Orthorhombic Ga3AlN3Sb from first principles

This crystal was derived from Ga3AlAs3Sb (Amm2; itself made from GaAs by substitution) by replacing As by N.

How was it computed?
The geometry is from r2SCAN (our DFT code, 500 eV cutoff) under symmetry constraints. Values from the hybrid HSE06 (our DFT code) and PBEsol (our DFT code) follow a separate relaxation.

Computing times, on virtual CPUs of a shared AMD EPYC server
Method | k-points | One run
r2SCAN (our DFT code) | 10×6×6 | 78 s on 1 CPU
PBEsol (our DFT code) | 10×6×6 | 61 s on 1 CPU
SCAN (VASP) | 10×6×6 | not given
HSE06 (our DFT code) | 10×6×6 | 86 s on 6 CPUs
One run is the wall time to compute the 8-atom cell from scratch, at fixed geometry with those k-points, plus any analysis of its bands, orbitals and charges, which differs between methods.

A machine-learned potential finds that this structure, once disturbed, distorts and gains at least 137 meV per atom. HSE06 tends to make a metal's bands too wide and its moments too large, so a GGA is often nearer to measurement. The density of states is a broadened average over interpolated bands, and can be 20% or more from the value at the Fermi level itself.

Where are the atoms?
data_Ga3AlN3Sb
_symmetry_space_group_name_H-M 'Amm2'
_symmetry_Int_Tables_number 38
_cell_length_a 3.264
_cell_length_b 7.07
_cell_length_c 10.135
_cell_angle_alpha 90
_cell_angle_beta 90
_cell_angle_gamma 90
loop_
_atom_site_label
_atom_site_fract_x
_atom_site_fract_y
_atom_site_fract_z
Al1 0.5 0 0.0034
Ga1 0 0.2065 0.2681
Ga2 0.5 0 0.4491
N1 0.5 0.2564 0.3785
N2 0 0 0.1171
Sb1 0 0 0.6372

What does the calculation predict?
Formation energy (eV/atom): r2SCAN gives −0.169, HSE06 gives −0.073, PBEsol gives −0.142
Volume per atom (Å³): r2SCAN gives 14.62, HSE06 gives 14.63, PBEsol gives 14.56
Bulk modulus (GPa): HSE06 gives 102, PBEsol gives 106
Density of states at E_F (states/eV per atom): r2SCAN gives 0.15, HSE06 gives 0.13, PBEsol gives 0.16
Shear modulus (GPa): HSE06 gives 57, PBEsol gives 53

It has no band gap in r2SCAN. It has none in HSE06 either. The machine-learned potential MACE-MPA-0 disagrees on the shear modulus, giving 34 GPa.

What is known of its stability?
At 0 K, r2SCAN finds no imaginary vibration at the zone centre.